Computed properties of In4AlP5 (I-4m2)

The starting structure is that of InP (F-43m), with 1/5 of the In replaced by Al in one ordered arrangement.

Method
We optimised the atoms and lattice with plane-wave r2SCAN in VASP, keeping the symmetry. We then ran the hybrid HSE06 (VASP) on the result. For comparison we relaxed it with PBEsol (VASP).

Computing times, on virtual CPUs of a shared AMD EPYC server
Method | k-points | One run
r2SCAN (VASP) | 6×6×6 | 3.7 min on 1 CPU
PBEsol (VASP) | 6×6×6 | 2.5 min on 1 CPU
revTPSS (VASP) | 6×6×6 | 5.9 min on 6 CPUs
HSE06 (VASP) | 3×3×3 | 2.9 min on 6 CPUs
B3PW91 (VASP) | 3×3×3 | 2.7 min on 6 CPUs
One run is the wall time to compute the 10-atom cell from scratch, at fixed geometry with those k-points, plus any analysis of its bands, orbitals and charges, which differs between methods.

The formation energy's elemental references include orthorhombic P. The thermal expansion is from quasi-harmonic theory to first order, for the perfect crystal. Against 74 measured crystals, r2SCAN's mean coefficient was typically 10% off, and one time in ten 30% or more. PBEsol's was no worse, at 9% and 21%. The phonons were computed in supercells, with k-meshes of their own. The learned potential's expansion is only a rough guide: typically 10% off PBEsol's, and at times a third or more.

Properties
Method | Band gap (eV) | Formation energy (eV/atom) | Volume per atom (Å³) | Mean linear thermal expansion coefficient at 300 K (10⁻⁶/K)
r2SCAN | 1.45 | −0.433 | 24.57 | 3.91
HSE06 | 1.83 | n/a | n/a | n/a
PBEsol | 0.96 | −0.267 | 24.31 | 3.44

In r2SCAN the gap is direct; the valence edge is mainly P p; the conduction edge is mainly P s and In s. GAM in the program VASP disagrees on the formation energy, giving −0.050 eV/atom.

Stability
At 0 K, r2SCAN finds no imaginary vibration at the zone centre.

Structure
data_In4AlP5
_symmetry_space_group_name_H-M 'I-4m2'
_symmetry_Int_Tables_number 119
_cell_length_a 4.11
_cell_length_b 4.11
_cell_length_c 29.083
_cell_angle_alpha 90
_cell_angle_beta 90
_cell_angle_gamma 90
loop_
_atom_site_label
_atom_site_fract_x
_atom_site_fract_y
_atom_site_fract_z
Al1 0 0 0
P1 0.5 0 0.0432
P2 0 0.5 0.1468
P3 0.5 0 0.25
In1 0 0 0.1984
In2 0 0 0.4047